Ti8CuAgZn2 (I4/mmm)

Ti8CuAgZn2 was modelled from Ti4AgZn (P4/mmm) by replacing 50% of the Ag by Cu in an ordered pattern.

The geometry is from r2SCAN (our DFT code, 500 eV cutoff) under symmetry constraints. Values from the hybrid HSE06 (our DFT code), PBEsol (our DFT code) and the machine-learned potential PET-OMat-S follow a separate relaxation.

Computing times, on virtual CPUs of a shared AMD EPYC server
Method | k-points | One run
r2SCAN (our DFT code) | 8×8×8 | 1.8 min on 1 CPU
PBEsol (our DFT code) | 8×8×8 | 2.2 min on 1 CPU
TM (VASP) | 8×8×8 | not given
r2SCAN+D3(BJ) (our DFT code) | 8×8×8 | 60 s on 1 CPU
HSE06 (our DFT code) | 8×8×8 | 43 s on 16 CPUs
HSE03 (our DFT code) | 8×8×8 | 45 s on 16 CPUs
PET-OMat-S | n/a | under 1 s on 1 CPU
One run is the wall time to compute the 12-atom cell from scratch, at fixed geometry with those k-points, plus any analysis of its bands, orbitals and charges, which differs between methods.

HSE06 tends to make a metal's bands too wide and its moments too large, so a GGA is often nearer to measurement. The density of states is a broadened average over interpolated bands, and can be 20% or more from the value at the Fermi level itself.

The crystal is tetragonal (I4/mmm). Its primitive cell in fractional coordinates:
a, b, c = 4.201, 4.201, 11.359 Å; α, β, γ = 100.66°, 100.66°, 90°
Ti 0.1696 0.1696 0.3391
Ti 0.6695 0.6695 0.3391
Ti 0.3305 0.3305 0.6609
Ti 0.8304 0.8304 0.6609
Ti 0.0846 0.5846 0.1693
Ti 0.5846 0.0846 0.1693
Ti 0.4154 0.9154 0.8308
Ti 0.9154 0.4154 0.8308
Zn 0.25 0.75 0.5
Zn 0.75 0.25 0.5
Cu 0 0 0
Ag 0.5 0.5 0

At 0 K, r2SCAN finds no imaginary vibration at the zone centre. Its r2SCAN energy of mixing from Ti4AgZn and Ti4CuZn in the P4/mmm structure is +13 meV/atom.

Method | Formation energy (eV/atom) | Volume per atom (Å³) | Bulk modulus (GPa) | Density of states within 0.4 eV of E_F (states/eV per atom)
r2SCAN | −0.128 | 16.13 | n/a | 0.74
HSE06 | −0.114 | 16.20 | n/a | 0.47
PBEsol | −0.124 | 15.73 | n/a | 0.87
PET-OMat-S | −0.126 | 16.38 | 106 | n/a

It has no band gap in r2SCAN, and the states at the Fermi level are mainly Ti d. It has none in HSE06 or HSE03 either.